Relaxed structures: AlCu

A uniaxial stress strained AlCu along [1-100]. Positive strain is tensile. The atoms and the rest of the lattice relaxed, so that the only stress is the imposed one.

AlCu (P-6m2), relaxed in AM05 (VASP):
{"group": "P-6m2", "cell": {"a": 2.746, "c": 4.052}, "sites": [["Al", "1b", 0, 0, 0.5], ["Cu", "1e", "2/3", "1/3", 0]]}

AlCu (P-6m2), relaxed in LDA (SIESTA):
{"group": "P-6m2", "cell": {"a": 2.701, "c": 4.007}, "sites": [["Al", "1b", 0, 0, 0.5], ["Cu", "1e", "2/3", "1/3", 0]]}

AlCu (P-6m2), -2% uniaxial strain along [1-100], relaxed in PBEsol (GPAW):
{"group": "Amm2", "cell": {"a": 4.053, "b": 2.792, "c": 4.683}, "sites": [["Al", "2b", 0.5, 0, 0.3348], ["Cu", "2a", 0, 0, 0.9986]]}

AlCu (P-6m2), -2% uniaxial strain along [1-100], relaxed in AM05 (VASP):
{"group": "Amm2", "cell": {"a": 4.058, "b": 2.777, "c": 4.661}, "sites": [["Al", "2b", 0.5, 0, 0.335], ["Cu", "2a", 0, 0, 0.9983]]}

AlCu (P-6m2), -2% uniaxial strain along [1-100], relaxed in r2SCAN (VASP):
{"group": "Amm2", "cell": {"a": 4.064, "b": 2.777, "c": 4.661}, "sites": [["Al", "2b", 0.5, 0, 0.335], ["Cu", "2a", 0, 0, 0.9984]]}

AlCu (P-6m2), -2% uniaxial strain along [1-100], relaxed in LDA (SIESTA):
{"group": "Amm2", "cell": {"a": 4.011, "b": 2.732, "c": 4.584}, "sites": [["Al", "2b", 0.5, 0, 0.3352], ["Cu", "2a", 0, 0, 0.9981]]}

AlCu (P-6m2), -1% uniaxial strain along [1-100], relaxed in PBEsol (GPAW):
{"group": "Amm2", "cell": {"a": 4.049, "b": 2.778, "c": 4.731}, "sites": [["Al", "2b", 0.5, 0, 0.334], ["Cu", "2a", 0, 0, 0.9993]]}

AlCu (P-6m2), -1% uniaxial strain along [1-100], relaxed in AM05 (VASP):
{"group": "Amm2", "cell": {"a": 4.055, "b": 2.765, "c": 4.708}, "sites": [["Al", "2b", 0.5, 0, 0.3341], ["Cu", "2a", 0, 0, 0.9992]]}

AlCu (P-6m2), -1% uniaxial strain along [1-100], relaxed in r2SCAN (VASP):
{"group": "Amm2", "cell": {"a": 4.062, "b": 2.761, "c": 4.708}, "sites": [["Al", "2b", 0.5, 0, 0.3341], ["Cu", "2a", 0, 0, 0.9992]]}

AlCu (P-6m2), -1% uniaxial strain along [1-100], relaxed in LDA (SIESTA):
{"group": "Amm2", "cell": {"a": 4.009, "b": 2.719, "c": 4.631}, "sites": [["Al", "2b", 0.5, 0, 0.3342], ["Cu", "2a", 0, 0, 0.9991]]}

AlCu (P-6m2), +1% uniaxial strain along [1-100], relaxed in PBEsol (GPAW):
{"group": "Amm2", "cell": {"a": 4.039, "b": 2.744, "c": 4.826}, "sites": [["Al", "2b", 0.5, 0, 0.6671], ["Cu", "2a", 0, 0, 0.9995]]}

AlCu (P-6m2), +1% uniaxial strain along [1-100], relaxed in AM05 (VASP):
{"group": "Amm2", "cell": {"a": 4.045, "b": 2.732, "c": 4.803}, "sites": [["Al", "2b", 0.5, 0, 0.6673], ["Cu", "2a", 0, 0, 0.9994]]}

AlCu (P-6m2), +1% uniaxial strain along [1-100], relaxed in r2SCAN (VASP):
{"group": "Amm2", "cell": {"a": 4.051, "b": 2.734, "c": 4.803}, "sites": [["Al", "2b", 0.5, 0, 0.6672], ["Cu", "2a", 0, 0, 0.9995]]}

AlCu (P-6m2), +1% uniaxial strain along [1-100], relaxed in LDA (SIESTA):
{"group": "Amm2", "cell": {"a": 3.999, "b": 2.691, "c": 4.724}, "sites": [["Al", "2b", 0.5, 0, 0.6671], ["Cu", "2a", 0, 0, 0.9995]]}

AlCu (P-6m2), +2% uniaxial strain along [1-100], relaxed in PBEsol (GPAW):
{"group": "Amm2", "cell": {"a": 4.029, "b": 2.736, "c": 4.874}, "sites": [["Al", "2b", 0.5, 0, 0.6676], ["Cu", "2a", 0, 0, 0.9991]]}

AlCu (P-6m2), +2% uniaxial strain along [1-100], other dimensions held, relaxed in PBEsol (GPAW):
{"group": "Amm2", "cell": {"a": 4.046, "b": 2.759, "c": 4.874}, "sites": [["Al", "2b", 0.5, 0, 0.6672], ["Cu", "2a", 0, 0, 0.9995]]}

AlCu (P-6m2), +2% uniaxial strain along [1-100], other dimensions held, relaxed in AM05 (VASP):
{"group": "Amm2", "cell": {"a": 4.052, "b": 2.746, "c": 4.851}, "sites": [["Al", "2b", 0.5, 0, 0.6674], ["Cu", "2a", 0, 0, 0.9993]]}

AlCu (P-6m2), +2% uniaxial strain along [1-100], other dimensions held, relaxed in r2SCAN (VASP):
{"group": "Amm2", "cell": {"a": 4.059, "b": 2.746, "c": 4.851}, "sites": [["Al", "2b", 0.5, 0, 0.6673], ["Cu", "2a", 0, 0, 0.9994]]}

AlCu (P-6m2), +2% uniaxial strain along [1-100], other dimensions held, relaxed in LDA (SIESTA):
{"group": "Amm2", "cell": {"a": 4.007, "b": 2.701, "c": 4.771}, "sites": [["Al", "2b", 0.5, 0, 0.6673], ["Cu", "2a", 0, 0, 0.9993]]}
